Relaxed structures: Y2ZrAs3

Films of Y2ZrAs3 were cut with (001), (100) or (110) faces. Each has the bulk's composition, and bare surfaces. Indices refer to the conventional cell of the ordered crystal (I4/mmm). On the cubic axes of the simpler crystal in which Y and Zr aren't told apart, (001) is of the type {100}, (100) is of the type {110} and (110) is of the type {100}. The in-plane lattice was held at the bulk's, and all atoms relaxed.

The (001) surface of Y2ZrAs3 (I4/mmm), 16.8 Å film, relaxed in r2SCAN:
12
Lattice="4.0259 0 0 0 4.0259 0 0 0 27.0285" pbc="T T F"
As 2.013 2.013 6.4
Y 0 0 6.53
Zr 2.013 2.013 9.239
As 0 0 9.276
As 2.013 2.013 12.007
Y 0 0 12.101
Y 2.013 2.013 14.928
As 0 0 15.021
Zr 0 0 17.79
As 2.013 2.013 17.753
Y 2.013 2.013 20.499
As 0 0 20.629

The (001) surface of Y2ZrAs3 (I4/mmm), 16.8 Å film, relaxed in PBEsol:
12
Lattice="3.9771 0 0 0 3.9771 0 0 0 27.0285" pbc="T T F"
As 1.989 1.989 6.483
Y 0 0 6.614
As 0 0 9.335
Zr 1.989 1.989 9.299
As 1.989 1.989 12.024
Y 0 0 12.129
Y 1.989 1.989 14.9
As 0 0 15.004
Zr 0 0 17.729
As 1.989 1.989 17.694
Y 1.989 1.989 20.414
As 0 0 20.546

The (100) surface of Y2ZrAs3 (I4/mmm), 8.0 Å film, relaxed in r2SCAN:
24
Lattice="17.0231 0 0 0 4.0259 0 0 0 18.9656" pbc="T T F"
As 0 2.013 6.333
As 5.884 2.013 6.367
As 11.139 2.013 6.367
Y 2.873 2.013 6.573
Y 14.15 2.013 6.573
Zr 8.512 2.013 7.028
Zr 0 0 8.288
As 2.791 0 8.422
Y 5.685 0 8.39
Y 11.338 0 8.39
As 14.232 0 8.422
As 8.512 0 8.747
As 0 2.013 10.219
As 5.721 2.013 10.544
As 11.302 2.013 10.544
Y 2.826 2.013 10.576
Y 14.197 2.013 10.576
Zr 8.512 2.013 10.677
Zr 0 0 11.938
Y 5.639 0 12.392
Y 11.384 0 12.392
As 2.627 0 12.599
As 8.512 0 12.632
As 14.396 0 12.599

The (100) surface of Y2ZrAs3 (I4/mmm), 8.0 Å film, relaxed in PBEsol:
24
Lattice="16.8206 0 0 0 3.9771 0 0 0 18.9656" pbc="T T F"
As 0 1.989 6.344
As 5.812 1.989 6.383
As 11.009 1.989 6.383
Y 2.839 1.989 6.598
Y 13.982 1.989 6.598
Zr 8.41 1.989 7.059
Zr 0 0 8.295
As 2.756 0 8.445
Y 5.614 0 8.413
Y 11.207 0 8.413
As 14.064 0 8.445
As 8.41 0 8.773
As 0 1.989 10.192
As 5.654 1.989 10.52
As 11.167 1.989 10.52
Y 2.797 1.989 10.553
Y 14.024 1.989 10.553
Zr 8.41 1.989 10.671
Zr 0 0 11.907
Y 5.572 0 12.367
Y 11.249 0 12.367
As 2.598 0 12.583
As 8.41 0 12.622
As 14.222 0 12.583

The (110) surface of Y2ZrAs3 (I4/mmm), 11.2 Å film, relaxed in r2SCAN:
24
Lattice="5.6935 0 0 -2.8467 8.5115 0 0 0 21.4366" pbc="T T F"
As 2.847 2.722 6.284
As 0 5.789 6.284
As 0 0 6.507
Y 0 2.837 6.513
Y 2.847 5.675 6.513
Zr 2.847 0 6.777
Zr 0 0 9.326
As 0 2.773 9.298
Y 2.847 2.86 9.276
Y 0 5.652 9.276
As 2.847 5.738 9.298
As 2.847 0 9.371
As 0 0 12.065
Zr 2.847 0 12.11
As 2.847 2.773 12.138
As 0 5.738 12.138
Y 0 2.86 12.16
Y 2.847 5.652 12.16
Zr 0 0 14.66
As 2.847 0 14.93
Y 2.847 2.837 14.923
Y 0 5.675 14.923
As 0 2.722 15.153
As 2.847 5.789 15.153

The (110) surface of Y2ZrAs3 (I4/mmm), 11.2 Å film, relaxed in PBEsol:
24
Lattice="5.6244 0 0 -2.8122 8.4103 0 0 0 21.4366" pbc="T T F"
As 2.812 2.695 6.325
As 0 5.715 6.325
As 0 0 6.542
Y 0 2.807 6.564
Y 2.812 5.603 6.564
Zr 2.812 0 6.816
Zr 0 0 9.338
As 0 2.74 9.32
Y 2.812 2.827 9.291
Y 0 5.583 9.291
As 2.812 5.67 9.32
As 2.812 0 9.394
As 0 0 12.043
Zr 2.812 0 12.099
As 2.812 2.74 12.116
Y 0 2.827 12.146
Y 2.812 5.583 12.146
As 0 5.67 12.116
Zr 0 0 14.621
As 2.812 0 14.895
Y 2.812 2.807 14.872
Y 0 5.603 14.872
As 0 2.695 15.112
As 2.812 5.715 15.112
